Relaxed structures: Rb2MnSe2

One point defect at a time was put into Rb2MnSe2: Rb vacancy; Rb interstitial. The perfect cell has 30 atoms. Its lattice was held, and the atoms relaxed.

A neutral Rb vacancy in Rb2MnSe2 (Ibam), 30-atom cell, spin-polarized, not the ground state, relaxed in r2SCAN:
29
Lattice="3.6477 6.9083 3.3301 3.6477 -6.9083 3.3301 7.2954 0 -13.3205" pbc="T T T"
Mn 7.232 -0.167 -11.685
Se 8.527 1.289 -10.003
Rb 9.894 -2.019 -9.762
Mn 7.244 -0.023 -8.313
Rb 8.574 -4.864 -6.7
Se 5.941 1.443 -6.674
Rb 9.777 1.936 -6.721
Se 8.448 -1.435 -6.636
Se 13.281 1.38 -6.626
Se 9.679 5.408 -6.582
Mn 7.231 0.037 -4.973
Rb 9.909 -1.974 -3.551
Se 8.682 1.399 -3.371
Rb 6.097 -4.822 -3.344
Se 5.872 -1.346 -3.312
Rb 4.804 2.083 -3.301
Rb 8.474 4.856 -3.308
Mn 7.315 0.019 -1.688
Se 4.971 -5.504 0.041
Rb 4.859 -2.003 0.003
Se 1.436 -1.392 -0.001
Se 8.704 -1.344 -0.041
Se 5.954 1.443 -0.025
Rb 6.063 4.915 -0.004
Rb 2.349 2.058 0.085
Mn 7.324 0.05 1.636
Se 5.989 -1.384 3.241
Rb 4.836 2.07 3.34
Mn 7.229 -0.09 5.032

A neutral Rb vacancy in Rb2MnSe2 (Ibam), 30-atom cell, spin-polarized, not the ground state, relaxed in PBEsol:
29
Lattice="3.5981 6.8189 3.2761 3.5981 -6.8189 3.2761 7.1963 0 -13.1046" pbc="T T T"
Mn 7.139 -0.163 -11.494
Se 8.417 1.259 -9.844
Rb 9.747 -1.978 -9.604
Mn 7.139 -0.029 -8.182
Rb 8.472 -4.816 -6.591
Se 5.864 1.418 -6.565
Rb 9.623 1.903 -6.613
Se 8.318 -1.423 -6.525
Se 13.119 1.365 -6.517
Se 9.543 5.338 -6.486
Mn 7.13 0.036 -4.894
Rb 9.757 -1.941 -3.489
Rb 5.999 -4.769 -3.291
Se 5.798 -1.328 -3.257
Se 8.55 1.379 -3.317
Rb 4.755 2.045 -3.251
Rb 8.369 4.803 -3.261
Mn 7.214 0.019 -1.662
Se 4.895 -5.437 0.042
Rb 4.812 -1.968 0.006
Se 1.421 -1.36 -0.001
Se 8.574 -1.327 -0.041
Se 5.882 1.421 -0.025
Rb 5.968 4.859 -0.006
Rb 2.306 2.033 0.086
Mn 7.225 0.048 1.609
Se 5.916 -1.356 3.197
Rb 4.797 2.042 3.288
Mn 7.14 -0.083 4.956

A neutral Rb interstitial in Rb2MnSe2 (Ibam), 30-atom cell, spin-polarized, not the ground state, relaxed in r2SCAN:
{"group": "C2", "cell": {"a": 9.878, "b": 13.817, "c": 15.187, "beta": 103.68}, "sites": [["Mn", "2a", 0, 0.9209, 0], ["Mn", "2b", 0, 0.4167, 0.5], ["Mn", "4c", 0.1606, 0.9177, 0.8303], ["Mn", "4c", 0.1726, 0.4159, 0.3372], ["Rb", "2a", 0, 0.4071, 0], ["Rb", "4c", 0.0258, 0.7727, 0.6359], ["Rb", "4c", 0.0507, 0.5804, 0.1663], ["Rb", "4c", 0.1323, 0.2727, 0.6939], ["Rb", "4c", 0.1423, 0.061, 0.1969], ["Rb", "4c", 0.1947, 0.0655, 0.4714], ["Rb", "4c", 0.2438, 0.2488, 0.9841], ["Se", "4c", 0.0383, 0.5191, 0.644], ["Se", "4c", 0.0482, 0.8193, 0.1484], ["Se", "4c", 0.1237, 0.021, 0.6855], ["Se", "4c", 0.1353, 0.31, 0.1936], ["Se", "4c", 0.2102, 0.3156, 0.4823], ["Se", "4c", 0.2117, 0.0163, 0.9794]]}

A neutral Rb interstitial in Rb2MnSe2 (Ibam), 30-atom cell, spin-polarized, not the ground state, relaxed in PBEsol:
{"group": "C2", "cell": {"a": 9.732, "b": 13.638, "c": 14.95, "beta": 103.55}, "sites": [["Mn", "2a", 0, 0.9205, 0], ["Mn", "2b", 0, 0.4163, 0.5], ["Mn", "4c", 0.1613, 0.9176, 0.8294], ["Mn", "4c", 0.1726, 0.4157, 0.3375], ["Rb", "2a", 0, 0.4086, 0], ["Rb", "4c", 0.0269, 0.7733, 0.6358], ["Rb", "4c", 0.0558, 0.5809, 0.1687], ["Rb", "4c", 0.1298, 0.2733, 0.6928], ["Rb", "4c", 0.1418, 0.0606, 0.1969], ["Rb", "4c", 0.197, 0.0645, 0.4725], ["Rb", "4c", 0.2458, 0.2487, 0.9867], ["Se", "4c", 0.0374, 0.519, 0.6436], ["Se", "4c", 0.0481, 0.8202, 0.148], ["Se", "4c", 0.123, 0.0205, 0.6853], ["Se", "4c", 0.1364, 0.3101, 0.1937], ["Se", "4c", 0.2093, 0.0163, 0.9781], ["Se", "4c", 0.2096, 0.3151, 0.482]]}
